Relaxed structures: Hf2SSe3

Biaxial strain was applied to Hf2SSe3 in the (0001) plane. Positive strain is tensile. The atoms and the rest of the lattice relaxed, so that the only stress is the imposed one.

Hf2SSe3 (P3m1), -1% biaxial strain in the (0001) plane, relaxed in r2SCAN+D3(BJ) (VASP):
{"group": "P3m1", "cell": {"a": 3.676, "c": 12.289}, "sites": [["Hf", "1a", 0, 0, 0.5083], ["Hf", "1a", 0, 0, 0.9976], ["S", "1b", "1/3", "2/3", 0.621], ["Se", "1b", "1/3", "2/3", 0.1264], ["Se", "1c", "2/3", "1/3", 0.3778], ["Se", "1c", "2/3", "1/3", 0.8689]]}

Hf2SSe3 (P3m1), -1% biaxial strain in the (0001) plane, relaxed in rev-vdW-DF2 (VASP):
{"group": "P3m1", "cell": {"a": 3.669, "c": 12.22}, "sites": [["Hf", "1a", 0, 0, 0.5084], ["Hf", "1a", 0, 0, 0.9978], ["S", "1b", "1/3", "2/3", 0.6233], ["Se", "1b", "1/3", "2/3", 0.1295], ["Se", "1c", "2/3", "1/3", 0.3748], ["Se", "1c", "2/3", "1/3", 0.8661]]}

Hf2SSe3 (P3m1), -2% biaxial strain in the (0001) plane, relaxed in r2SCAN+D3(BJ) (VASP):
{"group": "P3m1", "cell": {"a": 3.639, "c": 12.34}, "sites": [["Hf", "1a", 0, 0, 0.5082], ["Hf", "1a", 0, 0, 0.9976], ["S", "1b", "1/3", "2/3", 0.6218], ["Se", "1b", "1/3", "2/3", 0.1271], ["Se", "1c", "2/3", "1/3", 0.3771], ["Se", "1c", "2/3", "1/3", 0.8681]]}

Hf2SSe3 (P3m1), -2% biaxial strain in the (0001) plane, relaxed in rev-vdW-DF2 (VASP):
{"group": "P3m1", "cell": {"a": 3.632, "c": 12.271}, "sites": [["Hf", "1a", 0, 0, 0.5084], ["Hf", "1a", 0, 0, 0.9978], ["S", "1b", "1/3", "2/3", 0.6242], ["Se", "1b", "1/3", "2/3", 0.1303], ["Se", "1c", "2/3", "1/3", 0.3741], ["Se", "1c", "2/3", "1/3", 0.8653]]}

Hf2SSe3 (P3m1), -3% biaxial strain in the (0001) plane, relaxed in r2SCAN+D3(BJ) (VASP):
{"group": "P3m1", "cell": {"a": 3.602, "c": 12.389}, "sites": [["Hf", "1a", 0, 0, 0.5082], ["Hf", "1a", 0, 0, 0.9976], ["S", "1b", "1/3", "2/3", 0.6227], ["Se", "1b", "1/3", "2/3", 0.1278], ["Se", "1c", "2/3", "1/3", 0.3763], ["Se", "1c", "2/3", "1/3", 0.8674]]}

Hf2SSe3 (P3m1), -3% biaxial strain in the (0001) plane, relaxed in rev-vdW-DF2 (VASP):
{"group": "P3m1", "cell": {"a": 3.595, "c": 12.323}, "sites": [["Hf", "1a", 0, 0, 0.5083], ["Hf", "1a", 0, 0, 0.9977], ["S", "1b", "1/3", "2/3", 0.6252], ["Se", "1b", "1/3", "2/3", 0.1311], ["Se", "1c", "2/3", "1/3", 0.3734], ["Se", "1c", "2/3", "1/3", 0.8643]]}

Hf2SSe3 (P3m1), -3% biaxial strain in the (0001) plane, other dimensions held, relaxed in r2SCAN+D3(BJ) (VASP):
{"group": "P3m1", "cell": {"a": 3.602, "c": 12.233}, "sites": [["Hf", "1a", 0, 0, 0.5082], ["Hf", "1a", 0, 0, 0.9976], ["S", "1b", "1/3", "2/3", 0.6241], ["Se", "1b", "1/3", "2/3", 0.1292], ["Se", "1c", "2/3", "1/3", 0.3749], ["Se", "1c", "2/3", "1/3", 0.8659]]}

Hf2SSe3 (P3m1), -3% biaxial strain in the (0001) plane, other dimensions held, relaxed in rev-vdW-DF2 (VASP):
{"group": "P3m1", "cell": {"a": 3.595, "c": 12.167}, "sites": [["Hf", "1a", 0, 0, 0.5084], ["Hf", "1a", 0, 0, 0.9977], ["S", "1b", "1/3", "2/3", 0.6266], ["Se", "1b", "1/3", "2/3", 0.1326], ["Se", "1c", "2/3", "1/3", 0.3719], ["Se", "1c", "2/3", "1/3", 0.8628]]}
